Relaxed structures: SiO2

Shear strain was applied to SiO2 between [11-20] and [1-100]. The strain is the decrease of the right angle between them, in hundredths of a radian. Only the atoms relaxed in the strained cells.

SiO2 (P6322), relaxed in r2SCAN+D4 (our DFT code):
{"group": "P6_322", "cell": {"a": 5.01, "c": 8.561}, "sites": [["O", "2c", "1/3", "2/3", 0.25], ["O", "6g", 0, 0.4084, 0], ["Si", "4f", "1/3", "2/3", 0.0631]]}

SiO2 (P6322), relaxed in TPSSh (VASP):
{"group": "P6_322", "cell": {"a": 5.134, "c": 8.58}, "sites": [["O", "2c", "1/3", "2/3", 0.25], ["O", "6g", 0, 0.4335, 0], ["Si", "4f", "1/3", "2/3", 0.0627]]}

SiO2 (P6322), relaxed in WC (SIESTA):
{"group": "P6_322", "cell": {"a": 4.923, "c": 8.653}, "sites": [["O", "2c", "1/3", "2/3", 0.25], ["O", "6g", 0, 0.3802, 0], ["Si", "4f", "1/3", "2/3", 0.063]]}

SiO2 (P6322), +1.12% shear strain between [11-20] and [1-100], relaxed in r2SCAN (our DFT code):
{"group": "P2_1", "cell": {"a": 5.012, "b": 8.565, "c": 5.036, "beta": 119.52}, "sites": [["O", "2a", 0.0088, 0.0028, 0.4169], ["O", "2a", 0.333, 0.75, 0.667], ["O", "2a", 0.4054, 0.4983, 0.4106], ["O", "2a", 0.4211, 0.9989, 0.0036], ["Si", "2a", 0.3278, 0.563, 0.6652], ["Si", "2a", 0.3387, 0.937, 0.6696]]}

SiO2 (P6322), +1.12% shear strain between [11-20] and [1-100], relaxed in r2SCAN+D4 (our DFT code):
{"group": "P2_1", "cell": {"a": 4.985, "b": 8.561, "c": 5.01, "beta": 119.52}, "sites": [["O", "2a", 0.0547, 0.0207, 0.4372], ["O", "2a", 0.3305, 0.7501, 0.6547], ["O", "2a", 0.36, 0.4884, 0.3911], ["O", "2a", 0.4651, 0.9908, 0.0237], ["Si", "2a", 0.2935, 0.5636, 0.6479], ["Si", "2a", 0.3714, 0.9364, 0.6811]]}

SiO2 (P6322), +1.12% shear strain between [11-20] and [1-100], relaxed in HSE06 (our DFT code):
{"group": "P2_1", "cell": {"a": 5.055, "b": 8.555, "c": 5.08, "beta": 119.52}, "sites": [["O", "2a", 0.0054, 0.4972, 0.5773], ["O", "2a", 0.3336, 0.75, 0.6704], ["O", "2a", 0.4182, 0.0008, 0.9987], ["O", "2a", 0.4301, 0.5019, 0.426], ["Si", "2a", 0.3285, 0.9372, 0.6667], ["Si", "2a", 0.3382, 0.5628, 0.6696]]}

SiO2 (P6322), +1.12% shear strain between [11-20] and [1-100], relaxed in TPSSh (VASP):
{"group": "P2_1", "cell": {"a": 5.105, "b": 8.581, "c": 5.13, "beta": 119.52}, "sites": [["O", "2a", 0.015, 0.4934, 0.5704], ["O", "2a", 0.3341, 0.75, 0.6723], ["O", "2a", 0.418, 0.0017, 0.9963], ["O", "2a", 0.4488, 0.5049, 0.4374], ["Si", "2a", 0.3217, 0.9372, 0.6654], ["Si", "2a", 0.3452, 0.5628, 0.6717]]}

SiO2 (P6322), +1.12% shear strain between [11-20] and [1-100], relaxed in WC (SIESTA):
{"group": "P2_1", "cell": {"a": 4.9, "b": 8.653, "c": 4.924, "beta": 119.52}, "sites": [["O", "2a", 0.0709, 0.0276, 0.4513], ["O", "2a", 0.3211, 0.4977, 0.3284], ["O", "2a", 0.3422, 0.75, 0.6551], ["O", "2a", 0.4565, 0.9746, 0.0637], ["Si", "2a", 0.2859, 0.5641, 0.6208], ["Si", "2a", 0.3838, 0.9359, 0.7094]]}

SiO2 (P6322), +2.25% shear strain between [11-20] and [1-100], relaxed in r2SCAN (our DFT code):
{"group": "P2_1", "cell": {"a": 4.987, "b": 8.565, "c": 5.037, "beta": 119.03}, "sites": [["O", "2a", 0.0177, 0.0056, 0.4203], ["O", "2a", 0.3325, 0.75, 0.6671], ["O", "2a", 0.3978, 0.4964, 0.4087], ["O", "2a", 0.4291, 0.998, 0.0068], ["Si", "2a", 0.3222, 0.563, 0.6641], ["Si", "2a", 0.344, 0.937, 0.6721]]}

SiO2 (P6322), +2.25% shear strain between [11-20] and [1-100], relaxed in r2SCAN+D4 (our DFT code):
{"group": "P2_1", "cell": {"a": 4.961, "b": 8.561, "c": 5.01, "beta": 119.03}, "sites": [["O", "2a", 0.055, 0.02, 0.4256], ["O", "2a", 0.327, 0.7501, 0.655], ["O", "2a", 0.361, 0.4837, 0.4049], ["O", "2a", 0.4646, 0.9962, 0.0111], ["Si", "2a", 0.2935, 0.5637, 0.658], ["Si", "2a", 0.3699, 0.9364, 0.6723]]}

SiO2 (P6322), +2.25% shear strain between [11-20] and [1-100], relaxed in WC (SIESTA):
{"group": "P2_1", "cell": {"a": 4.876, "b": 8.653, "c": 4.924, "beta": 119.03}, "sites": [["O", "2a", 0.0737, 0.0278, 0.4433], ["O", "2a", 0.3186, 0.494, 0.3368], ["O", "2a", 0.3384, 0.7501, 0.6541], ["O", "2a", 0.4568, 0.9781, 0.0557], ["Si", "2a", 0.2839, 0.5641, 0.6273], ["Si", "2a", 0.384, 0.936, 0.7035]]}

SiO2 (P6322), +3.38% shear strain between [11-20] and [1-100], relaxed in r2SCAN (our DFT code):
{"group": "P2_1", "cell": {"a": 4.963, "b": 8.565, "c": 5.037, "beta": 118.54}, "sites": [["O", "2a", 0.0436, 0.0148, 0.4007], ["O", "2a", 0.3221, 0.7501, 0.6575], ["O", "2a", 0.3801, 0.4758, 0.4444], ["O", "2a", 0.4596, 0.0092, 0.9791], ["Si", "2a", 0.3018, 0.5637, 0.6825], ["Si", "2a", 0.3598, 0.9363, 0.6501]]}

SiO2 (P6322), +3.38% shear strain between [11-20] and [1-100], relaxed in PBEsol (our DFT code):
{"group": "P2_1", "cell": {"a": 4.987, "b": 8.595, "c": 5.062, "beta": 118.54}, "sites": [["O", "2a", 0.0523, 0.0188, 0.4327], ["O", "2a", 0.3283, 0.7501, 0.6598], ["O", "2a", 0.3693, 0.4856, 0.4083], ["O", "2a", 0.4669, 0.9955, 0.0133], ["Si", "2a", 0.2968, 0.5634, 0.6584], ["Si", "2a", 0.3671, 0.9367, 0.6752]]}

SiO2 (P6322), +3.38% shear strain between [11-20] and [1-100], relaxed in r2SCAN+D4 (our DFT code):
{"group": "P2_1", "cell": {"a": 4.936, "b": 8.561, "c": 5.01, "beta": 118.54}, "sites": [["O", "2a", 0.0443, 0.0148, 0.3909], ["O", "2a", 0.3202, 0.7501, 0.6559], ["O", "2a", 0.3755, 0.4736, 0.4462], ["O", "2a", 0.4556, 0.0115, 0.9734], ["Si", "2a", 0.3011, 0.564, 0.6863], ["Si", "2a", 0.3599, 0.936, 0.6456]]}

SiO2 (P6322), +3.38% shear strain between [11-20] and [1-100], relaxed in HSE06 (our DFT code):
{"group": "P2_1", "cell": {"a": 5.006, "b": 8.555, "c": 5.081, "beta": 118.54}, "sites": [["O", "2a", 0.0395, 0.0137, 0.4161], ["O", "2a", 0.325, 0.7501, 0.6613], ["O", "2a", 0.3931, 0.4795, 0.4473], ["O", "2a", 0.4662, 0.0067, 0.9852], ["Si", "2a", 0.3051, 0.5634, 0.6788], ["Si", "2a", 0.3577, 0.9367, 0.6555]]}

SiO2 (P6322), +3.38% shear strain between [11-20] and [1-100], relaxed in TPSSh (VASP):
{"group": "P2_1", "cell": {"a": 5.055, "b": 8.581, "c": 5.131, "beta": 118.54}, "sites": [["O", "2a", 0.039, 0.0138, 0.4259], ["O", "2a", 0.3263, 0.7501, 0.6631], ["O", "2a", 0.4024, 0.4797, 0.4554], ["O", "2a", 0.4754, 0.0064, 0.9859], ["Si", "2a", 0.3055, 0.5633, 0.6786], ["Si", "2a", 0.3579, 0.9368, 0.6565]]}

SiO2 (P6322), +3.38% shear strain between [11-20] and [1-100], relaxed in WC (SIESTA):
{"group": "P2_1", "cell": {"a": 4.852, "b": 8.653, "c": 4.925, "beta": 118.54}, "sites": [["O", "2a", 0.0388, 0.0119, 0.3457], ["O", "2a", 0.3104, 0.75, 0.6499], ["O", "2a", 0.3557, 0.4676, 0.441], ["O", "2a", 0.421, 0.0206, 0.9529], ["Si", "2a", 0.3047, 0.5642, 0.6993], ["Si", "2a", 0.3531, 0.9356, 0.6305]]}
